Hexagonal ZrRuAlN from first principles

ZrRuAlN was derived from ZrTiAlN (P-6m2; itself made from Ti2AlN by substitution) by replacing Ti by Ru.

Method
PBEsol: plane-wave DFT (Quantum ESPRESSO), gave the structure
MACE-MPA-0: machine-learned potential, relaxed for itself

Computing times, on virtual CPUs of a shared server
Method | k-points | One run
PBEsol (Quantum ESPRESSO) | 15×15×3 | 93 s on 4 CPUs
r2SCAN+rVV10 (VASP) | 15×15×3 | not given
MACE-MPA-0 | n/a | under 1 s on 1 CPU
One run is the wall time to compute the 8-atom cell from scratch, at fixed geometry with those k-points, plus any analysis of its bands, orbitals and charges, which differs between methods.

The density of states is a broadened average over interpolated bands, and can be 20% or more from the value at the Fermi level itself.

Properties
Formation energy (eV/atom): PBEsol gives −0.568, MACE-MPA-0 gives −0.543
Volume per atom (Å³): PBEsol gives 14.29, MACE-MPA-0 gives 14.54
Bulk modulus (GPa): MACE-MPA-0 gives 123
Density of states at E_F (states/eV per atom): PBEsol gives 0.44

It has no band gap in PBEsol, and the states at the Fermi level are mainly Ru d and Zr d.

Stability
At 0 K, MACE-MPA-0 finds no imaginary vibration in a supercell of 32 atoms.

Structure
data_ZrRuAlN
_symmetry_space_group_name_H-M 'P-6m2'
_symmetry_Int_Tables_number 187
_cell_length_a 3.195
_cell_length_b 3.195
_cell_length_c 12.927
_cell_angle_alpha 90
_cell_angle_beta 90
_cell_angle_gamma 120
loop_
_atom_site_label
_atom_site_fract_x
_atom_site_fract_y
_atom_site_fract_z
N1 0 0 0.2784
Al1 0.3333 0.6667 0.5
Al2 0.6667 0.3333 0
Ru1 0.6667 0.3333 0.3424
Zr1 0.3333 0.6667 0.177